Crystal record: AlIn3AsBi3 (Pmm2)

AlIn3AsBi3 was built from Ga4AsSb3 (Pmm2; itself made from GaSb by substitution) by replacing Ga by Al, then replacing Sb by Bi, then replacing 75% of the Al by In in an ordered pattern.

Method
The geometry is from r2SCAN (our DFT code, 500 eV cutoff) under symmetry constraints. Values from PBEsol (our DFT code), the machine-learned potential SevenNet-l3i5 and N12 (VASP) follow a separate relaxation.

Computing times, on virtual CPUs of a shared AMD EPYC server
Method | k-points | One run
r2SCAN (our DFT code) | 9×5×6 | 2.9 min on 1 CPU
PBEsol (our DFT code) | 9×5×6 | 1.9 min on 1 CPU
N12 (VASP) | 9×5×6 | not given
HSE06 (our DFT code) | 9×5×6 | 69 s on 12 CPUs
SevenNet-l3i5 | n/a | under 1 s on 1 CPU
One run is the wall time to compute the 8-atom cell from scratch, at fixed geometry with those k-points, plus any analysis of its bands, orbitals and charges, which differs between methods.

N12 is a nonseparable gradient functional of the Minnesota family, fitted to molecules and solids. The density of states is a broadened average over interpolated bands, and can be 20% or more from the value at the Fermi level itself.

Structure
The crystal is orthorhombic (Pmm2). Its primitive cell in POSCAR format:
AlIn3AsBi3
1.0
4.5521 0 0
0 9.2289 0
0 0 6.4727
Al In As Bi
1 3 1 3
Direct
0 0 0.0315
0.5 0.7752 0.4864
0 0.5 0.9883
0.5 0.2248 0.4864
0.5 0 0.224
0 0.7704 0.7609
0.5 0.5 0.2615
0 0.2296 0.7609

Properties
Formation energy (eV/atom): r2SCAN gives −0.127, PBEsol gives 0.013, SevenNet-l3i5 gives −0.030, N12 gives 0.092
Volume per atom (Å³): r2SCAN gives 33.99, PBEsol gives 33.54, SevenNet-l3i5 gives 35.69, N12 gives 34.02
Bulk modulus (GPa): PBEsol gives 41, SevenNet-l3i5 gives 41
Density of states within 0.4 eV of E_F (states/eV per atom): r2SCAN gives 0.06, PBEsol gives 0.10, N12 gives 0.12
Shear modulus (GPa): PBEsol gives 18, SevenNet-l3i5 gives 12
Debye temperature from elasticity (K): PBEsol gives 168, SevenNet-l3i5 gives 141

It has no band gap in r2SCAN. It has none in HSE06 either.

Stability
At 0 K, r2SCAN finds no imaginary vibration at the zone centre. Its r2SCAN energy of mixing from Al4AsBi3 and In4AsBi3 in the Pmm2 structure is +8 meV/atom.